Relaxed structures: YB6

In YB6, one Y atom in 4 was replaced by Sc, Er or Ta. All runs used one cell of 28 atoms, in which the atoms and the lattice relaxed.

YB6 (Pm-3m), relaxed in PBEsol:
{"group": "Pm-3m", "cell": {"a": 4.076}, "sites": [["B", "6f", 0.1988, 0.5, 0.5], ["Y", "1a", 0, 0, 0]]}

Sc substituting for Y in YB6 (Pm-3m), 1 in 4, relaxed in PBEsol:
{"group": "I4mm", "cell": {"a": 8.136, "c": 8.198}, "sites": [["B", "8c", 0.2378, 0.2378, 0.8977], ["B", "8c", 0.2388, 0.2388, 0.0969], ["B", "16e", 0.0996, 0.2496, 0.2588], ["B", "16e", 0.1, 0.2502, 0.7367], ["Sc", "2a", 0, 0, 0.0924], ["Y", "2a", 0, 0, 0.5073], ["Y", "4b", 0, 0.5, 0.4809]]}

Er substituting for Y in YB6 (Pm-3m), 1 in 4, spin-polarized, relaxed in PBEsol:
{"group": "Im-3m", "cell": {"a": 8.158}, "sites": [["B", "48k", 0.0995, 0.25, 0.25], ["Er", "2a", 0, 0, 0], ["Y", "6b", 0, 0, 0.5]]}

Ta substituting for Y in YB6 (Pm-3m), 1 in 4, relaxed in PBEsol:
28
Lattice="4.1121 4.0566 4.0566 -4.1127 4.0573 -4.0567 -4.1127 -4.0567 4.0573" pbc="T T T"
B -4.978 2.201 -2.198
B -3.333 2.191 -2.189
B -6.041 2.026 -0.804
B -2.247 2.044 -0.816
Ta -7.089 -0.001 0.003
Y -3.997 -0.001 0.003
Y -0.291 4.058 0.002
B -6.041 2.026 0.809
B -2.247 2.044 0.821
B -0.866 1.854 1.858
B 0.779 1.864 1.867
B -6.041 -0.807 2.029
B -2.247 -0.82 2.048
B -6.041 0.806 2.029
B -2.247 0.817 2.048
B -1.929 3.249 2.033
B 1.866 3.237 2.014
B -1.929 4.862 2.033
B 1.865 4.874 2.014
B -4.978 -2.202 2.204
B -3.333 -2.193 2.195
B -4.978 2.201 2.204
B -3.334 2.191 2.194
B 1.866 2.01 3.241
B -1.929 2.029 3.253
Y -0.291 -0.001 4.062
B -1.929 2.029 4.866
B 1.865 2.01 4.878
